Relaxed structures from a DFT study of P on Se's site in As2Se3 (P21/c)

They can include metastable forms and reference structures, such as a clean host or a free molecule. Learned potentials proposed many of the starting structures, and made any amorphous part.

A periodic cell (As24PSe35, charge -1), relaxed in r2SCAN+rVV10:
60
Lattice="0 9.9959 0 0.1042 0 12.0943 12.9675 0 0.0064" pbc="T T T"
As 3.877 6.803 0.149
As 8.049 6.817 0.06
As 12.435 6.77 0.117
Se 0.162 8.798 1.184
Se 8.744 8.82 1.191
Se 4.419 8.836 1.27
Se 1.908 2.046 1.473
Se 6.258 2.058 1.474
Se 10.566 2.095 1.474
Se 2.309 5.91 1.832
Se 6.572 5.929 1.841
Se 10.94 5.939 1.853
As 1.701 7.993 2.878
As 6.037 8.023 2.89
As 10.306 8.045 2.857
As 4.827 3.046 3.187
As 0.509 3.071 3.199
As 9.174 3.104 3.209
Se 4.244 0.911 4.17
Se 12.874 0.941 4.172
Se 8.573 0.961 4.163
Se 0.295 6.972 4.602
Se 4.662 7.01 4.642
Se 8.911 7.014 4.554
Se 2.082 3.805 4.885
Se 6.362 3.815 4.888
Se 10.71 3.863 4.916
As 2.734 1.731 5.897
As 7.055 1.747 5.889
As 11.377 1.775 5.904
As 1.673 8.194 6.228
As 6.133 8.195 6.219
As 10.345 8.198 6.19
Se 6.827 6.134 7.22
Se 2.414 6.166 7.262
P 10.645 6.236 7.336
Se 4.143 2.917 7.524
Se 8.456 2.943 7.519
Se 12.797 2.967 7.514
Se 0.108 8.992 7.892
Se 4.592 9.064 7.905
Se 8.809 9.127 7.911
As 8.546 6.892 8.792
As 12.309 6.861 8.828
As 4 6.96 8.915
As 2.737 1.905 9.249
As 11.37 1.98 9.227
As 7.072 1.917 9.253
Se 2.14 4.042 10.207
Se 6.459 4.056 10.209
Se 10.801 4.113 10.221
Se 2.558 7.957 10.611
Se 6.817 8.039 10.611
Se 11.1 7.99 10.654
Se 4.298 1.171 10.946
Se 8.651 1.217 10.947
Se 12.903 1.193 10.933
As 0.625 3.255 11.941
As 4.955 3.252 11.944
As 9.265 3.302 11.949

A periodic cell (As24PSe35, charge +1), relaxed in r2SCAN+rVV10:
60
Lattice="0 9.9959 0 0.1042 0 12.0943 12.9675 0 0.0064" pbc="T T T"
As 12.448 6.712 0.117
As 8.134 6.737 0.184
Se 0.281 8.757 1.15
Se 8.796 8.822 1.151
Se 4.069 8.714 1.369
Se 6.259 1.944 1.464
Se 1.899 1.988 1.459
Se 10.568 2.048 1.466
Se 2.318 5.717 1.708
Se 6.563 5.932 1.879
Se 10.96 5.946 1.879
As 1.999 7.926 2.602
As 10.368 8.091 2.847
As 5.992 8.021 2.893
As 0.492 3.001 3.178
As 4.819 2.951 3.169
As 9.148 3.076 3.168
Se 4.238 0.852 4.213
Se 12.843 0.912 4.206
Se 8.577 0.959 4.169
Se 4.664 7.019 4.626
Se 8.942 7.159 4.587
Se 2.083 3.79 4.826
Se 6.342 3.791 4.851
Se 10.677 3.863 4.865
Se 12.698 6.688 5.346
As 2.708 1.76 5.913
As 7.072 1.772 5.902
As 11.365 1.826 5.923
As 1.502 8.201 6.218
As 6.077 8.295 6.207
As 10.276 8.47 6.222
P 11.186 6.477 7.051
Se 2.441 6.191 7.194
Se 6.69 6.193 7.207
Se 4.131 2.958 7.511
Se 8.454 3.014 7.502
Se 12.793 3.054 7.502
Se 4.535 9.121 7.881
Se 8.741 9.109 7.983
Se 0.361 9.202 8.043
As 4.019 6.954 8.815
As 8.198 6.949 8.921
As 12.612 7.044 8.876
As 2.733 1.954 9.246
As 7.077 1.97 9.226
As 11.379 2.019 9.207
Se 2.165 4.071 10.242
Se 6.478 4.069 10.244
Se 10.806 4.127 10.22
Se 2.562 7.91 10.568
Se 11.147 7.938 10.599
Se 6.807 7.94 10.686
Se 4.309 1.167 10.92
Se 8.667 1.208 10.886
Se 12.903 1.189 10.904
As 0.621 3.224 11.94
As 9.288 3.262 11.936
As 4.983 3.201 11.965
As 3.931 6.644 12.092

A periodic cell (As24PSe35, atomic moments summing to 0.5 μB), relaxed in r2SCAN+rVV10:
60
Lattice="0 9.9959 0 0.1042 0 12.0943 12.9675 0 0.0064" pbc="T T T"
As 3.857 6.674 0.076
As 12.419 6.707 0.118
As 8.145 6.727 0.154
Se 8.803 8.803 1.146
Se 0.187 8.733 1.181
Se 4.337 8.726 1.212
Se 1.917 1.978 1.464
Se 6.262 1.987 1.464
Se 10.574 2.054 1.467
Se 2.274 5.765 1.767
Se 6.627 5.914 1.881
Se 10.893 5.918 1.859
As 1.743 7.839 2.778
As 6.007 8.038 2.84
As 10.359 8.057 2.856
As 0.528 3.021 3.179
As 4.825 2.997 3.169
As 9.157 3.081 3.174
Se 4.252 0.883 4.189
Se 12.86 0.922 4.2
Se 8.589 0.96 4.175
Se 4.624 7.043 4.572
Se 8.937 7.137 4.605
Se 2.112 3.794 4.837
Se 6.364 3.813 4.852
Se 10.689 3.863 4.874
Se 12.701 6.723 5.335
As 2.737 1.748 5.906
As 7.069 1.777 5.895
As 11.382 1.82 5.92
As 1.518 8.206 6.187
As 6.024 8.28 6.166
As 10.285 8.432 6.223
P 11.184 6.44 7.074
Se 2.406 6.207 7.222
Se 6.656 6.21 7.2
Se 4.146 2.956 7.512
Se 8.457 3.007 7.502
Se 12.808 3.037 7.511
Se 4.5 9.128 7.861
Se 8.745 9.114 7.966
Se 0.348 9.196 8.028
As 3.978 6.987 8.855
As 8.2 6.953 8.894
As 12.62 7.038 8.872
As 2.75 1.949 9.246
As 7.078 1.967 9.228
As 11.397 2.001 9.219
Se 2.171 4.068 10.24
Se 6.472 4.072 10.235
Se 10.814 4.114 10.223
Se 2.558 7.925 10.621
Se 6.809 7.923 10.648
Se 11.124 7.925 10.584
Se 4.319 1.16 10.915
Se 8.663 1.202 10.893
Se 12.928 1.19 10.915
As 9.288 3.262 11.935
As 0.648 3.234 11.953
As 4.968 3.213 11.956

A periodic cell (As24PSe35, charge -1), relaxed in r2SCAN+rVV10:
60
Lattice="0 9.9959 0 0.1042 0 12.0943 12.9675 0 0.0064" pbc="T T T"
As 3.743 6.766 0.15
As 8.1 6.736 0.167
As 12.434 6.768 0.169
Se 4.427 8.823 1.163
Se 8.761 8.795 1.195
Se 0.045 8.85 1.205
Se 1.962 2.083 1.432
Se 6.225 2.032 1.493
Se 10.596 1.966 1.496
Se 6.565 5.919 1.876
Se 10.926 5.9 1.884
Se 2.215 5.972 1.869
As 5.978 8.053 2.85
As 10.318 8.012 2.88
As 1.631 8.107 2.875
As 0.521 3.046 3.175
As 4.784 3.025 3.205
As 9.202 2.976 3.228
Se 4.173 0.891 4.147
Se 8.538 0.875 4.22
P 0.339 1.01 4.287
Se 0.28 7.026 4.598
Se 4.579 7.045 4.579
Se 8.927 6.958 4.593
Se 10.78 3.696 4.886
Se 6.386 3.804 4.85
Se 2.112 3.852 4.86
As 2.423 1.641 5.729
As 11.631 1.636 5.827
As 7.023 1.766 5.919
As 1.666 8.24 6.212
As 5.995 8.249 6.192
As 10.322 8.199 6.191
Se 10.98 6.142 7.236
Se 2.378 6.189 7.233
Se 6.635 6.186 7.233
Se 8.479 2.948 7.501
Se 12.817 2.98 7.541
Se 4.166 3.066 7.528
Se 0.158 9.039 7.943
Se 8.816 9.049 7.91
Se 4.495 9.108 7.908
As 8.213 6.938 8.909
As 12.533 6.909 8.925
As 3.906 6.99 8.926
As 2.805 2.041 9.155
As 7.024 2.018 9.234
As 11.406 1.957 9.231
Se 2.159 4.117 10.238
Se 10.783 4.06 10.246
Se 6.556 4.129 10.293
Se 2.479 8.016 10.629
Se 6.824 7.958 10.639
Se 11.128 7.952 10.628
Se 4.34 1.228 10.887
Se 8.597 1.169 10.909
Se 12.976 1.212 10.914
As 0.652 3.281 11.943
As 9.287 3.187 11.973
As 4.965 3.257 11.952

A periodic cell (As24PSe35, charge +1), relaxed in r2SCAN+rVV10:
60
Lattice="0 9.9959 0 0.1042 0 12.0943 12.9675 0 0.0064" pbc="T T T"
As 3.759 6.731 0.143
As 8.125 6.784 0.131
As 12.458 6.875 0.142
Se 4.452 8.775 1.184
Se 8.691 8.826 1.233
Se 0.156 8.922 1.175
Se 1.608 2.222 1.349
Se 6.258 1.996 1.518
Se 10.704 1.929 1.607
Se 6.619 5.87 1.837
Se 10.918 6.009 1.833
Se 2.219 5.934 1.856
As 12.725 3.119 2.648
As 6.002 7.967 2.859
As 1.688 8.066 2.852
As 10.303 8.09 2.879
As 4.894 2.985 3.264
As 9.023 3 3.261
Se 4.435 0.823 4.226
Se 8.598 0.84 4.236
P 0.295 1.58 4.341
Se 0.25 7.033 4.536
Se 4.615 6.932 4.584
Se 8.934 7.071 4.606
Se 6.562 3.748 4.87
Se 10.547 3.934 4.867
Se 1.753 3.225 4.974
As 11.407 1.887 5.84
As 7.105 1.677 5.983
As 3.03 1.468 6.076
As 1.689 8.187 6.138
As 6.025 8.162 6.174
As 10.366 8.263 6.209
Se 2.296 6.12 7.179
Se 6.736 6.144 7.244
Se 11.009 6.206 7.247
Se 4.333 2.935 7.507
Se 12.707 2.97 7.542
Se 8.488 2.932 7.593
Se 4.509 8.989 7.896
Se 0.228 9.084 7.875
Se 8.83 9.112 7.915
As 3.867 6.875 8.872
As 8.263 6.991 8.919
As 12.577 6.995 8.918
As 11.234 1.944 9.181
As 2.864 1.971 9.234
As 7.127 1.916 9.34
Se 2.299 4.128 10.118
Se 10.668 4.103 10.157
Se 6.612 4.058 10.355
Se 2.505 7.957 10.594
Se 6.811 7.98 10.618
Se 11.166 8.063 10.607
Se 12.905 1.279 10.802
Se 4.319 1.203 10.996
Se 8.712 1.175 11.04
As 0.575 3.405 11.657
As 4.994 3.261 12.016
As 9.312 3.312 11.957

A periodic cell (As24PSe35, charge +3), relaxed in r2SCAN+rVV10:
60
Lattice="0 9.9959 0 0.1042 0 12.0943 12.9675 0 0.0064" pbc="T T T"
As 3.775 6.756 0.198
As 8.089 6.8 0.18
As 12.457 6.852 0.207
Se 4.391 8.817 1.239
Se 8.772 8.846 1.21
Se 0.137 8.902 1.236
Se 6.355 2.11 1.411
Se 1.834 2.052 1.508
Se 10.533 2.241 1.513
Se 2.224 5.921 1.904
Se 6.59 5.963 1.901
Se 10.934 5.965 1.916
As 1.685 8.043 2.9
As 5.98 8.071 2.898
As 10.347 8.084 2.887
As 4.921 3.135 3.116
As 9.082 3.302 3.188
As 0.376 2.858 3.264
Se 8.433 1.075 3.986
Se 4.425 0.966 4.073
P 12.784 0.763 4.327
Se 0.3 6.97 4.619
Se 4.603 7.032 4.625
Se 8.942 7.069 4.63
Se 6.375 3.923 4.875
Se 10.636 3.727 5.001
Se 1.902 3.528 5.075
As 10.75 1.345 5.454
As 6.965 1.811 5.85
As 3.088 1.56 5.968
As 1.791 8.149 6.143
As 6.01 8.234 6.233
As 10.348 8.233 6.239
Se 0.102 1.563 6.462
Se 2.312 6.143 7.294
Se 6.72 6.203 7.277
Se 11.067 6.209 7.306
Se 8.427 2.977 7.447
Se 4.288 2.973 7.576
Se 8.839 9.124 7.937
Se 0.371 9.204 7.939
Se 4.502 9.046 7.966
As 3.901 6.929 8.963
As 8.235 7.022 8.971
As 12.512 7.125 8.966
As 7.09 1.95 9.182
As 2.82 1.958 9.289
As 11.03 2.044 9.463
Se 2.151 4.081 10.238
Se 6.543 4.064 10.182
Se 10.745 4.293 10.282
Se 2.502 7.972 10.665
Se 6.807 8.031 10.671
Se 11.104 8.046 10.69
Se 8.986 1.3 10.762
Se 12.776 1.269 10.919
Se 4.349 1.179 10.975
As 5.001 3.287 11.905
As 0.595 3.315 11.95
As 9.24 3.446 12

A periodic cell (As24PSe35, charge +3, atomic moments summing to 1.3 μB), relaxed in r2SCAN+rVV10:
60
Lattice="0 9.9959 0 0.1042 0 12.0943 12.9675 0 0.0064" pbc="T T T"
As 3.705 6.691 0.201
As 8.037 6.765 0.163
As 12.383 6.852 0.18
Se 4.348 8.752 1.249
Se 0.077 8.904 1.234
Se 8.546 8.815 1.313
Se 1.656 2.299 1.353
Se 6.329 1.943 1.486
Se 10.75 1.86 1.567
Se 10.817 5.991 1.849
Se 6.534 5.832 1.856
Se 2.146 5.906 1.912
As 12.644 3.102 2.615
As 5.925 7.926 2.888
As 1.616 8.038 2.9
As 10.22 8.066 2.903
As 4.996 2.953 3.243
As 9.062 2.965 3.239
Se 4.468 0.805 4.212
Se 8.653 0.822 4.243
P 0.361 1.548 4.257
Se 0.159 7.059 4.597
Se 4.531 6.939 4.651
Se 8.867 7.059 4.659
Se 1.8 3.209 4.846
Se 6.675 3.766 4.825
Se 10.658 3.908 4.818
As 11.502 1.89 5.831
As 3.067 1.496 6.048
As 7.15 1.688 5.972
As 1.616 8.234 6.172
As 5.964 8.178 6.208
As 10.289 8.291 6.241
Se 2.212 6.156 7.225
Se 6.637 6.143 7.288
Se 10.93 6.232 7.287
Se 4.383 2.957 7.465
Se 12.815 3.014 7.508
Se 8.563 2.93 7.551
Se 4.446 9.03 7.92
Se 0.161 9.126 7.91
Se 8.741 9.107 7.946
As 3.819 6.92 8.892
As 12.51 7.032 8.937
As 8.183 6.986 8.953
As 2.934 1.987 9.211
As 11.347 1.994 9.169
As 7.235 1.891 9.31
Se 2.423 4.155 10.106
Se 10.768 4.133 10.17
Se 6.757 4.023 10.373
Se 2.453 7.928 10.658
Se 6.726 7.962 10.658
Se 11.097 8.051 10.665
Se 13.054 1.291 10.756
Se 4.418 1.167 10.93
Se 8.881 1.134 10.957
As 0.667 3.44 11.605
As 9.345 3.294 11.908
As 5.079 3.209 11.986

A periodic cell (As24PSe35, atomic moments summing to 0.5 μB), relaxed in r2SCAN+rVV10:
60
Lattice="0 9.9959 0 0.1042 0 12.0943 12.9675 0 0.0064" pbc="T T T"
As 8.102 6.746 0.158
As 3.766 6.768 0.153
As 12.427 6.813 0.175
Se 4.446 8.819 1.183
Se 8.74 8.806 1.197
Se 0.091 8.874 1.216
Se 1.958 2.052 1.446
Se 6.262 2.039 1.455
Se 10.579 2.007 1.491
Se 6.579 5.908 1.867
Se 10.928 5.925 1.885
Se 2.23 5.951 1.856
As 5.998 8.03 2.861
As 10.303 8.032 2.876
As 1.667 8.074 2.869
As 0.524 3.004 3.187
As 9.202 3.036 3.225
As 4.851 3.054 3.164
Se 4.221 0.934 4.148
Se 8.58 0.905 4.18
P 0.317 1.01 4.386
Se 0.274 7.044 4.588
Se 4.591 7.015 4.578
Se 8.931 6.973 4.593
Se 2.082 3.9 4.827
Se 6.399 3.793 4.869
Se 10.79 3.764 4.876
As 2.66 1.799 5.81
As 7.068 1.73 5.894
As 11.555 1.699 5.878
As 1.687 8.234 6.199
As 6.003 8.218 6.185
As 10.323 8.209 6.194
Se 2.334 6.182 7.246
Se 6.653 6.166 7.238
Se 10.992 6.167 7.251
Se 4.123 2.938 7.502
Se 8.49 2.927 7.492
Se 12.82 2.97 7.549
Se 0.169 9.068 7.916
Se 4.495 9.062 7.903
Se 8.809 9.052 7.909
As 8.22 6.939 8.915
As 3.9 6.958 8.923
As 12.534 6.959 8.938
As 2.733 1.945 9.227
As 7.086 1.938 9.228
As 11.388 1.963 9.25
Se 2.146 4.077 10.212
Se 6.506 4.067 10.205
Se 10.788 4.081 10.24
Se 2.488 7.99 10.629
Se 6.819 7.962 10.633
Se 11.122 7.995 10.639
Se 4.32 1.184 10.901
Se 8.645 1.173 10.923
Se 12.939 1.197 10.936
As 4.971 3.249 11.92
As 0.648 3.261 11.949
As 9.29 3.229 11.965

A periodic cell (As24PSe35, charge +2, atomic moments summing to 0.7 μB), relaxed in r2SCAN+rVV10:
60
Lattice="0 9.9959 0 0.1042 0 12.0943 12.9675 0 0.0064" pbc="T T T"
As 3.695 6.718 0.18
As 8.048 6.776 0.169
As 12.394 6.863 0.182
Se 0.067 8.913 1.242
Se 1.684 2.241 1.331
Se 4.335 8.765 1.251
Se 8.584 8.826 1.281
Se 6.31 1.955 1.492
Se 10.763 1.878 1.587
Se 2.14 5.92 1.89
Se 6.529 5.854 1.855
Se 10.833 5.993 1.851
As 12.729 3.091 2.601
As 5.92 7.945 2.891
As 1.614 8.047 2.89
As 10.234 8.076 2.892
As 4.967 2.956 3.248
As 9.089 2.983 3.241
Se 4.458 0.802 4.212
Se 8.668 0.839 4.243
P 0.389 1.563 4.284
Se 4.536 6.915 4.626
Se 0.179 7.041 4.6
Se 8.876 7.053 4.636
Se 6.626 3.764 4.84
Se 10.654 3.921 4.83
Se 1.815 3.233 4.905
As 11.515 1.9 5.828
As 7.141 1.685 5.956
As 3.066 1.496 6.056
As 1.627 8.222 6.173
As 5.96 8.151 6.198
As 10.291 8.277 6.226
Se 2.232 6.146 7.211
Se 6.641 6.13 7.288
Se 10.924 6.226 7.294
Se 4.373 2.949 7.492
Se 8.54 2.934 7.545
Se 12.822 3.014 7.518
Se 4.458 9.011 7.918
Se 0.157 9.116 7.902
Se 8.736 9.099 7.927
As 3.81 6.907 8.901
As 8.177 6.985 8.945
As 12.52 7.025 8.936
As 2.919 1.968 9.223
As 11.345 1.988 9.162
As 7.223 1.892 9.308
Se 2.395 4.133 10.109
Se 10.757 4.132 10.165
Se 6.738 4.021 10.373
Se 2.443 7.959 10.638
Se 6.736 7.97 10.662
Se 11.103 8.048 10.656
Se 12.997 1.291 10.779
Se 4.41 1.171 10.943
Se 8.869 1.134 10.954
As 0.66 3.426 11.636
As 9.353 3.29 11.907
As 5.06 3.22 11.991

A periodic cell (As24PSe35, charge -1), relaxed in r2SCAN+rVV10:
60
Lattice="0 9.9959 0 0.1042 0 12.0943 12.9675 0 0.0064" pbc="T T T"
As 8.171 6.763 0.135
As 12.448 6.755 0.127
As 3.759 6.766 0.155
Se 0.072 8.802 1.176
Se 4.503 8.8 1.174
Se 8.84 8.786 1.207
Se 1.92 2.044 1.481
Se 6.229 2.044 1.479
Se 10.562 2.028 1.479
Se 6.637 5.909 1.845
Se 10.947 5.858 1.839
Se 2.246 5.971 1.876
As 6.048 8.018 2.855
As 10.449 7.969 2.878
As 1.543 8.034 2.987
As 9.155 3.04 3.201
As 0.502 3.087 3.188
As 4.819 3.063 3.196
Se 4.219 0.937 4.175
Se 8.559 0.914 4.187
Se 12.905 0.941 4.184
P 0.198 7.027 4.576
Se 4.628 7.031 4.576
Se 8.997 6.994 4.581
Se 2.04 3.842 4.887
Se 6.386 3.817 4.879
Se 10.72 3.802 4.881
As 11.382 1.737 5.907
As 2.721 1.761 5.903
As 7.049 1.753 5.906
As 1.563 8.198 6.05
As 6.043 8.231 6.182
As 10.444 8.179 6.171
Se 2.332 6.222 7.22
Se 6.71 6.19 7.236
Se 11.018 6.138 7.263
Se 12.783 2.945 7.525
Se 4.136 2.972 7.513
Se 8.455 2.955 7.524
Se 0.137 9.082 7.889
Se 4.534 9.096 7.885
Se 8.884 9.082 7.874
As 3.887 6.993 8.885
As 8.292 6.981 8.893
As 12.575 6.972 8.918
As 7.05 1.943 9.246
As 2.738 1.955 9.233
As 11.389 1.928 9.251
Se 2.147 4.081 10.219
Se 6.47 4.071 10.231
Se 10.785 4.058 10.23
Se 2.498 8.011 10.624
Se 6.871 7.973 10.623
Se 11.132 7.968 10.621
Se 4.295 1.185 10.925
Se 8.605 1.171 10.937
Se 12.958 1.184 10.936
As 4.942 3.253 11.948
As 9.269 3.237 11.953
As 0.642 3.255 11.952

A periodic cell (As24PSe35, charge +1), relaxed in r2SCAN+rVV10:
60
Lattice="0 9.9959 0 0.1042 0 12.0943 12.9675 0 0.0064" pbc="T T T"
As 8.082 6.681 0.176
As 12.427 6.755 0.162
As 3.837 6.582 0.387
Se 8.669 8.811 1.129
Se 0.146 8.782 1.233
Se 4.48 8.7 1.259
Se 1.925 2.015 1.439
Se 6.294 1.909 1.472
Se 10.604 2.03 1.481
Se 10.799 5.925 1.794
Se 6.68 5.862 1.947
Se 2.169 5.836 1.991
As 10.252 8.047 2.814
As 6.087 8.005 2.929
As 1.674 7.976 2.951
As 4.864 2.933 3.173
As 9.17 3.041 3.186
As 0.574 3.079 3.156
Se 4.293 0.826 4.215
Se 8.615 0.92 4.197
Se 12.858 1.008 4.171
Se 4.665 6.983 4.617
Se 8.906 7.045 4.574
P 0.136 7.249 4.683
Se 2.237 3.738 4.795
Se 6.393 3.773 4.857
Se 10.702 3.9 4.857
As 2.799 1.727 5.927
As 7.079 1.74 5.909
As 11.374 1.863 5.913
As 1.366 8.712 6.091
Se 1.545 6.355 6.245
As 6.078 8.144 6.212
As 10.304 8.284 6.177
Se 6.8 6.1 7.242
Se 10.814 6.23 7.31
Se 4.177 2.968 7.519
Se 8.476 2.971 7.512
Se 12.819 3.046 7.507
Se 4.427 8.848 7.904
Se 8.778 9.145 7.902
Se 12.899 9.247 7.977
As 8.36 6.981 8.877
As 12.521 7.047 8.868
As 2.772 1.936 9.239
As 7.094 1.945 9.236
As 11.401 2.031 9.227
As 4.609 6.994 9.355
Se 2.232 4.068 10.209
Se 6.511 4.037 10.281
Se 10.809 4.127 10.262
Se 6.706 8.025 10.571
Se 2.779 7.821 10.698
Se 11.162 8.005 10.664
Se 4.326 1.12 10.914
Se 8.709 1.175 10.877
Se 12.95 1.233 10.913
As 0.676 3.279 11.92
As 4.991 3.148 11.982
As 9.294 3.222 11.966

A periodic cell (As24PSe35, charge +3), relaxed in r2SCAN+rVV10:
60
Lattice="0 9.9959 0 0.1042 0 12.0943 12.9675 0 0.0064" pbc="T T T"
As 12.412 6.75 0.06
As 8.08 6.786 0.108
Se 0.19 8.774 1.175
Se 8.766 8.81 1.185
Se 3.942 8.881 1.448
Se 10.567 1.941 1.535
Se 1.81 2.204 1.514
Se 6.146 2.067 1.569
Se 2.374 5.729 1.584
Se 6.414 5.999 1.732
Se 10.9 5.88 1.76
As 1.77 7.77 2.626
As 10.302 7.963 2.831
As 5.92 8.071 2.806
As 0.158 3.183 3.021
As 9.162 2.954 3.253
As 4.811 3.014 3.38
Se 4.283 0.789 4.265
Se 8.603 0.858 4.283
Se 0.498 1.333 4.517
Se 1.596 4.8 4.478
Se 8.886 6.945 4.528
P 0.48 6.71 4.551
Se 4.683 6.988 4.58
Se 10.751 3.793 4.887
Se 6.435 3.777 4.968
As 7.126 1.726 6.003
As 11.534 1.808 5.993
As 1.794 7.995 6.134
As 6.171 8.186 6.12
As 10.325 8.187 6.097
As 3.072 0.99 6.324
Se 10.993 6.147 7.182
Se 2.513 6.042 7.273
Se 6.679 6.161 7.266
Se 4.01 2.832 7.453
Se 8.504 2.983 7.595
Se 12.793 3.048 7.649
Se 0.242 8.979 7.726
Se 8.854 9.071 7.83
Se 4.661 9.171 7.841
As 12.555 6.939 8.848
As 8.267 6.984 8.903
As 3.987 7.061 8.88
As 2.619 1.944 9.336
As 7.093 1.98 9.313
As 11.302 2.018 9.306
Se 2.124 4.123 10.202
Se 6.466 4.087 10.316
Se 10.748 4.133 10.319
Se 2.459 8.075 10.48
Se 11.162 8.009 10.561
Se 6.874 8.081 10.594
Se 12.903 1.198 10.95
Se 4.245 1.195 10.985
Se 8.653 1.185 10.981
As 0.548 3.299 11.896
As 9.272 3.236 12.046
As 4.895 3.269 11.993
As 3.922 6.95 12.063

A periodic cell (As24PSe35, atomic moments summing to 0.5 μB), relaxed in r2SCAN+rVV10:
60
Lattice="0 9.9959 0 0.1042 0 12.0943 12.9675 0 0.0064" pbc="T T T"
As 8.132 6.727 0.153
As 12.465 6.723 0.158
As 3.777 6.767 0.175
Se 0.107 8.79 1.183
Se 4.474 8.827 1.157
Se 8.823 8.773 1.18
Se 1.925 2.038 1.456
Se 6.231 2.033 1.475
Se 10.564 1.989 1.47
Se 2.267 5.944 1.931
Se 6.592 5.93 1.875
Se 10.952 5.857 1.871
As 10.37 7.967 2.874
As 1.7 8.085 2.892
As 6.017 8.059 2.858
As 0.478 3.023 3.155
As 9.156 3.011 3.184
As 4.836 3.071 3.192
Se 8.552 0.894 4.182
Se 12.894 0.898 4.187
Se 4.205 0.96 4.186
Se 8.943 6.977 4.584
Se 4.601 7.073 4.591
P 0.24 7.316 4.587
Se 2.015 3.867 4.82
Se 6.414 3.821 4.862
Se 10.717 3.785 4.863
As 11.367 1.729 5.903
As 2.701 1.826 5.899
As 7.057 1.76 5.901
As 10.371 8.163 6.189
As 1.68 8.305 6.175
As 6.033 8.252 6.206
Se 11.024 6.116 7.237
Se 2.357 6.221 7.168
Se 6.689 6.183 7.222
Se 12.771 2.938 7.511
Se 4.122 3.01 7.506
Se 8.476 2.955 7.512
Se 0.144 9.066 7.928
Se 8.883 9.052 7.913
Se 4.559 9.081 7.956
As 8.265 6.932 8.9
As 12.572 6.93 8.911
As 3.903 6.96 8.89
As 7.063 1.946 9.23
As 11.381 1.918 9.242
As 2.727 1.974 9.225
Se 10.792 4.042 10.23
Se 2.133 4.086 10.227
Se 6.494 4.066 10.231
Se 6.851 7.939 10.622
Se 11.155 7.921 10.637
Se 2.501 7.97 10.624
Se 4.297 1.207 10.901
Se 8.613 1.162 10.918
Se 12.962 1.173 10.916
As 0.616 3.239 11.94
As 4.957 3.258 11.946
As 9.277 3.217 11.954

A periodic cell (As24PSe35, charge +2, atomic moments summing to 0.6 μB), relaxed in r2SCAN+rVV10:
60
Lattice="0 9.9959 0 0.1042 0 12.0943 12.9675 0 0.0064" pbc="T T T"
As 8.096 6.78 0.088
As 12.441 6.784 0.087
Se 0.153 8.791 1.229
Se 8.809 8.786 1.19
Se 4.307 8.889 1.234
Se 10.542 1.953 1.532
Se 1.842 2.25 1.535
Se 6.12 2.115 1.575
Se 2.402 5.837 1.607
Se 6.512 5.944 1.743
Se 10.906 5.862 1.757
As 1.775 7.849 2.72
As 6.009 8.049 2.784
As 10.316 7.928 2.861
As 0.191 3.228 3.074
As 9.149 2.957 3.257
As 4.765 3.03 3.386
Se 4.275 0.775 4.226
Se 8.607 0.849 4.281
Se 0.502 1.319 4.512
P 0.458 6.713 4.456
Se 8.88 6.891 4.536
Se 4.676 6.977 4.53
Se 1.52 4.746 4.598
Se 10.738 3.788 4.894
Se 6.415 3.747 4.977
As 7.134 1.708 6.007
As 11.554 1.806 5.987
As 1.724 7.967 6.095
As 10.318 8.121 6.113
As 6.16 8.161 6.073
As 3.063 0.954 6.292
Se 10.923 6.099 7.246
Se 2.495 6.053 7.269
Se 6.664 6.158 7.261
Se 3.954 2.841 7.416
Se 8.513 2.967 7.599
Se 12.781 3.038 7.673
Se 0.192 8.951 7.715
Se 8.851 9.083 7.817
Se 4.65 9.179 7.792
As 12.526 6.915 8.865
As 8.258 7.001 8.889
As 3.963 7.094 8.878
As 2.588 1.966 9.309
As 7.078 1.99 9.313
As 11.305 2.001 9.332
Se 2.083 4.138 10.188
Se 6.478 4.104 10.315
Se 10.726 4.114 10.332
Se 2.48 8.091 10.51
Se 11.173 8.021 10.574
Se 6.873 8.085 10.591
Se 4.221 1.245 10.956
Se 8.619 1.196 10.999
Se 12.904 1.213 10.988
As 0.557 3.318 11.929
As 4.872 3.31 11.98
As 9.24 3.246 12.064
As 3.972 6.892 12.062

A periodic cell (As24PSe35, charge +1), relaxed in r2SCAN+rVV10:
60
Lattice="0 9.9959 0 0.1042 0 12.0943 12.9675 0 0.0064" pbc="T T T"
As 12.637 6.7 0.076
As 3.746 6.683 0.195
As 7.966 6.746 0.171
Se 0.281 8.801 1.114
Se 8.663 8.843 1.067
Se 4.21 8.776 1.315
Se 1.889 2.024 1.463
Se 6.24 2.017 1.467
Se 10.563 2.093 1.477
Se 10.994 5.954 1.71
Se 2.235 5.864 1.953
Se 6.538 5.971 1.978
As 10.406 8.13 2.539
As 1.762 8.066 2.83
As 5.923 8.098 2.925
As 0.48 3.046 3.169
As 4.815 3.005 3.185
As 9.188 3.167 3.209
Se 4.233 0.889 4.2
Se 12.824 0.943 4.175
Se 8.648 1.022 4.171
Se 9.275 7.127 4.436
Se 0.195 6.929 4.741
Se 4.597 7.034 4.659
Se 2.063 3.786 4.842
Se 6.362 3.816 4.856
Se 10.74 3.935 4.925
As 11.089 8.188 5.597
As 2.69 1.737 5.897
As 7.1 1.784 5.884
As 11.361 1.841 5.917
As 1.796 8.211 6.259
As 5.995 8.241 6.262
Se 2.394 6.102 7.229
Se 6.584 6.14 7.241
P 10.549 6.868 7.447
Se 4.109 2.915 7.507
Se 8.447 3.018 7.515
Se 12.798 3.046 7.507
Se 4.42 9.03 7.949
Se 0.342 9.135 7.947
Se 9.213 8.602 8.116
As 12.5 7.008 8.807
As 3.93 6.86 8.927
As 7.977 6.732 9.094
As 2.694 1.938 9.241
As 7.046 1.975 9.212
As 11.386 1.995 9.2
Se 2.136 4.063 10.233
Se 6.384 4.058 10.24
Se 10.823 4.104 10.217
Se 11.257 7.905 10.641
Se 2.491 7.886 10.651
Se 6.612 7.943 10.68
Se 4.263 1.151 10.919
Se 8.623 1.222 10.877
Se 12.906 1.185 10.906
As 0.596 3.236 11.938
As 9.286 3.276 11.928
As 4.894 3.196 11.976
